Relaxed structures: BaZrO3

In BaZrO3, one O atom in 18 (site 1 of 2) was replaced by N, F or Cl. All runs used one cell of 30 atoms, in which the atoms and the lattice relaxed.

BaZrO3 (I4/mcm), relaxed in PBEsol (VASP):
{"group": "I4/mcm", "cell": {"a": 5.923, "c": 8.385}, "sites": [["Ba", "4b", 0, 0.5, 0.25], ["O", "4a", 0, 0, 0.25], ["O", "8h", 0.2377, 0.2623, 0.5], ["Zr", "4c", 0, 0, 0]]}

N substituting for O (site 1 of 2) in BaZrO3 (I4/mcm), 1 in 18, spin-polarized, relaxed in PBEsol (VASP):
{"group": "I422", "cell": {"a": 5.917, "c": 25.361}, "sites": [["Ba", "4c", 0, 0.5, 0], ["Ba", "8f", 0, 0.5, 0.1671], ["N", "2b", 0, 0, 0.5], ["O", "2a", 0, 0, 0], ["O", "4e", 0, 0, 0.1665], ["O", "4e", 0, 0, 0.3319], ["O", "8j", 0.2347, 0.2653, 0.25], ["O", "16k", 0.2344, 0.265, 0.9158], ["Zr", "4e", 0, 0, 0.0835], ["Zr", "4e", 0, 0, 0.2496], ["Zr", "4e", 0, 0, 0.4149]]}

F substituting for O (site 1 of 2) in BaZrO3 (I4/mcm), 1 in 18, relaxed in PBEsol (VASP):
{"group": "I422", "cell": {"a": 5.926, "c": 25.288}, "sites": [["Ba", "4c", 0, 0.5, 0], ["Ba", "8f", 0, 0.5, 0.1676], ["F", "2b", 0, 0, 0.5], ["O", "2a", 0, 0, 0], ["O", "4e", 0, 0, 0.1655], ["O", "4e", 0, 0, 0.3324], ["O", "8j", 0.25, 0.25, 0.25], ["O", "16k", 0.2478, 0.248, 0.4186], ["Zr", "4e", 0, 0, 0.0823], ["Zr", "4e", 0, 0, 0.248], ["Zr", "4e", 0, 0, 0.4112]]}

Cl substituting for O (site 1 of 2) in BaZrO3 (I4/mcm), 1 in 18, relaxed in PBEsol (VASP):
{"group": "I422", "cell": {"a": 5.927, "c": 25.955}, "sites": [["Ba", "4c", 0, 0.5, 0], ["Ba", "8f", 0, 0.5, 0.1692], ["Cl", "2b", 0, 0, 0.5], ["O", "2a", 0, 0, 0], ["O", "4e", 0, 0, 0.1659], ["O", "4e", 0, 0, 0.3281], ["O", "8j", 0.25, 0.25, 0.75], ["O", "16k", 0.2482, 0.2484, 0.4142], ["Zr", "4e", 0, 0, 0.0836], ["Zr", "4e", 0, 0, 0.246], ["Zr", "4e", 0, 0, 0.4038]]}
